CaLuB6C6 (R3m)

CaLuB6C6 was modelled from LaB3C3 (R3m; itself made from LaB6 by substitution) by replacing 50% of the La by Y in an ordered pattern, then replacing Y by Lu, then replacing La by Ca.

The geometry is from PBEsol (VASP, 520 eV cutoff) under symmetry constraints. Values from the machine-learned potential PET-OMat-S follow a separate relaxation.

Computing times, on virtual CPUs of a shared server
Method | k-points | One run
PBEsol (VASP) | 7×7×7 | 1.8 min on 2 CPUs
PET-OMat-S | n/a | under 1 s on 1 CPU
One run is the wall time to compute the 14-atom cell from scratch, at fixed geometry with those k-points, plus any analysis of its bands, orbitals and charges, which differs between methods.

The cell's proportions changed by 76% as it relaxed. The density of states is a broadened average over interpolated bands, and can be 20% or more from the value at the Fermi level itself. The orbitals' densities at the program's own Fermi level add up to more than the PBEsol density of states. Two such values in three are over 10% too low, and some by half. The formation energy's elemental references include diamond-cubic C.

The crystal is trigonal (R3m). Its primitive cell in extended XYZ format, in Å:
14
Lattice="3.6745 -2.1215 2.8616 0 -4.2429 -2.8616 3.6745 2.1215 -2.8616" pbc="T T T"
B 3.674 -3.65 0.914
B 3.674 -3.667 -3.375
B 2.351 -1.357 0.914
B 2.336 -1.349 -3.375
B 4.998 -1.357 0.914
B 5.013 -1.349 -3.375
C 3.674 -0.57 0.491
C 3.674 -0.556 -3.802
C 5.018 -2.897 0.491
C 5.03 -2.904 -3.802
C 2.331 -2.897 0.491
C 2.319 -2.904 -3.802
Lu 3.674 -2.121 -5.611
Ca 3.674 -2.121 -1.396

At 0 K, PET-OMat-S finds no imaginary vibration at the zone centre.

Method | Formation energy (eV/atom) | Volume per atom (Å³) | Bulk modulus (GPa) | Density of states within 0.4 eV of E_F (states/eV per atom)
PBEsol | −0.038 | 9.56 | n/a | 0.25
PET-OMat-S | −0.068 | 9.89 | 139 | n/a

It has no band gap in PBEsol, and the states at the Fermi level are mainly C p.